Relaxed structures: Cd5Hg3S8

In Cd5Hg3S8, every Cd atom was replaced by Mg, Mn or Zn. Each began in the structure of Cd5Hg3S8, and the atoms and the lattice relaxed within its symmetry.

Mg5Hg3S8 (P3m1), relaxed in PBEsol:
{"group": "P3m1", "cell": {"a": 4.081, "c": 26.182}, "sites": [["Hg", "1a", 0, 0, 0.1286], ["Hg", "1c", "2/3", "1/3", 0.5025], ["Hg", "1c", "2/3", "1/3", 0.9968], ["Mg", "1a", 0, 0, 0.3737], ["Mg", "1a", 0, 0, 0.6264], ["Mg", "1a", 0, 0, 0.8685], ["Mg", "1c", "2/3", "1/3", 0.2527], ["Mg", "1c", "2/3", "1/3", 0.7476], ["S", "1a", 0, 0, 0.2259], ["S", "1a", 0, 0, 0.4678], ["S", "1a", 0, 0, 0.72], ["S", "1a", 0, 0, 0.9626], ["S", "1c", "2/3", "1/3", 0.0939], ["S", "1c", "2/3", "1/3", 0.3464], ["S", "1c", "2/3", "1/3", 0.5996], ["S", "1c", "2/3", "1/3", 0.8411]]}

Mn5Hg3S8 (P3m1), spin-polarized, not the ground state, relaxed in PBEsol:
{"group": "P3m1", "cell": {"a": 4.026, "c": 25.881}, "sites": [["Hg", "1a", 0, 0, 0.1309], ["Hg", "1c", "2/3", "1/3", 0.5036], ["Hg", "1c", "2/3", "1/3", 0.996], ["Mn", "1a", 0, 0, 0.3737], ["Mn", "1a", 0, 0, 0.6274], ["Mn", "1a", 0, 0, 0.8663], ["Mn", "1c", "2/3", "1/3", 0.2548], ["Mn", "1c", "2/3", "1/3", 0.7469], ["S", "1a", 0, 0, 0.2289], ["S", "1a", 0, 0, 0.4652], ["S", "1a", 0, 0, 0.7204], ["S", "1a", 0, 0, 0.9575], ["S", "1c", "2/3", "1/3", 0.0934], ["S", "1c", "2/3", "1/3", 0.3475], ["S", "1c", "2/3", "1/3", 0.6016], ["S", "1c", "2/3", "1/3", 0.8398]]}

Zn5Hg3S8 (P3m1), held on the lattice of Cd5Hg3S8, relaxed in r2SCAN:
{"group": "P3m1", "cell": {"a": 4.176, "c": 27.161}, "sites": [["Hg", "1a", 0, 0, 0.1311], ["Hg", "1c", "2/3", "1/3", 0.5037], ["Hg", "1c", "2/3", "1/3", 0.9938], ["S", "1a", 0, 0, 0.2296], ["S", "1a", 0, 0, 0.4647], ["S", "1a", 0, 0, 0.7197], ["S", "1a", 0, 0, 0.9549], ["S", "1c", "2/3", "1/3", 0.0918], ["S", "1c", "2/3", "1/3", 0.3473], ["S", "1c", "2/3", "1/3", 0.602], ["S", "1c", "2/3", "1/3", 0.8375], ["Zn", "1a", 0, 0, 0.3755], ["Zn", "1a", 0, 0, 0.6304], ["Zn", "1a", 0, 0, 0.8657], ["Zn", "1c", "2/3", "1/3", 0.258], ["Zn", "1c", "2/3", "1/3", 0.7483]]}

Zn5Hg3S8 (P3m1), held on the lattice of Cd5Hg3S8, relaxed in PBEsol:
{"group": "P3m1", "cell": {"a": 4.138, "c": 26.924}, "sites": [["Hg", "1a", 0, 0, 0.1309], ["Hg", "1c", "2/3", "1/3", 0.5036], ["Hg", "1c", "2/3", "1/3", 0.994], ["S", "1a", 0, 0, 0.2291], ["S", "1a", 0, 0, 0.465], ["S", "1a", 0, 0, 0.7198], ["S", "1a", 0, 0, 0.9557], ["S", "1c", "2/3", "1/3", 0.0919], ["S", "1c", "2/3", "1/3", 0.3473], ["S", "1c", "2/3", "1/3", 0.6017], ["S", "1c", "2/3", "1/3", 0.8379], ["Zn", "1a", 0, 0, 0.3754], ["Zn", "1a", 0, 0, 0.63], ["Zn", "1a", 0, 0, 0.866], ["Zn", "1c", "2/3", "1/3", 0.2575], ["Zn", "1c", "2/3", "1/3", 0.7482]]}
